Relaxed structures: TiSiO4

In TiSiO4, every Ti atom was replaced by Ge, Zr or Hf. Each began in the structure of TiSiO4, and the atoms and the lattice relaxed within its symmetry.

GeSiO4 (Cmmm), held on the lattice of TiSiO4, relaxed in PBEsol (VASP):
{"group": "Cmmm", "cell": {"a": 6.239, "b": 6.294, "c": 2.786}, "sites": [["Ge", "2d", 0, 0, 0.5], ["O", "4g", 0.2004, 0, 0], ["O", "4j", 0, 0.3172, 0.5], ["Si", "2b", 0, 0.5, 0]]}
